Relaxed structures: CdHgSeTe

Films of CdHgSeTe with (11-20) faces were cut to different thicknesses. Each has the bulk's composition, and bare surfaces. The in-plane lattice was held at the bulk's, and all atoms relaxed.

The (11-20) surface of CdHgSeTe (P3m1), 4.5 Å film, relaxed in PBE:
8
Lattice="7.4456 0 0 0 7.8717 0 0 0 15.2723" pbc="T T F"
Te 4.781 6.466 6.134
Se 1.062 4.035 6.453
Cd 7.347 6.251 7.256
Hg 3.55 4.24 7.354
Hg 3.55 0.304 7.918
Cd 7.347 2.315 8.016
Se 1.062 0.1 8.819
Te 4.781 2.53 9.139

The (11-20) surface of CdHgSeTe (P3m1), 6.8 Å film, relaxed in PBE:
12
Lattice="7.4456 0 0 0 7.8717 0 0 0 17.5447" pbc="T T F"
Te 4.71 6.758 6.221
Se 0.943 3.815 6.469
Hg 3.456 4.388 6.93
Cd 7.315 6.133 7.034
Cd 0.247 2.618 8.772
Te 4.756 2.633 8.772
Hg 3.893 7.719 8.772
Se 1.029 7.815 8.772
Cd 7.315 6.133 10.511
Hg 3.456 4.388 10.615
Se 0.943 3.815 11.076
Te 4.71 6.758 11.324

The (11-20) surface of CdHgSeTe (P3m1), 9.1 Å film, relaxed in PBE:
16
Lattice="7.4456 0 0 0 7.8717 0 0 0 19.817" pbc="T T F"
Te 4.713 6.682 6.121
Se 0.928 3.876 6.517
Hg 3.444 4.391 7.037
Cd 7.258 6.155 7.16
Hg 3.77 7.792 8.538
Cd 0.198 2.612 8.733
Te 4.726 2.621 8.835
Se 0.997 7.853 8.817
Se 0.997 3.918 11
Te 4.726 6.557 10.982
Cd 0.198 6.547 11.084
Hg 3.77 3.856 11.279
Cd 7.258 2.219 12.657
Hg 3.444 0.455 12.78
Se 0.928 7.811 13.3
Te 4.713 2.746 13.696

The (11-20) surface of CdHgSeTe (P3m1), 11.4 Å film, relaxed in PBE:
20
Lattice="7.4456 0 0 0 7.8717 0 0 0 22.0894" pbc="T T F"
Te 4.697 6.729 6.152
Se 0.881 3.858 6.552
Hg 3.391 4.434 6.951
Cd 7.233 6.149 7.18
Hg 3.755 7.786 8.612
Te 4.725 2.616 8.688
Cd 0.186 2.613 8.81
Se 0.985 7.853 8.833
Se 0.995 3.91 11.045
Hg 3.763 3.872 11.045
Cd 0.181 6.52 11.045
Te 4.717 6.578 11.045
Cd 0.186 2.613 13.279
Se 0.985 7.853 13.256
Te 4.725 2.616 13.402
Hg 3.755 7.786 13.477
Cd 7.233 6.149 14.909
Hg 3.391 4.434 15.139
Se 0.881 3.858 15.537
Te 4.697 6.729 15.937
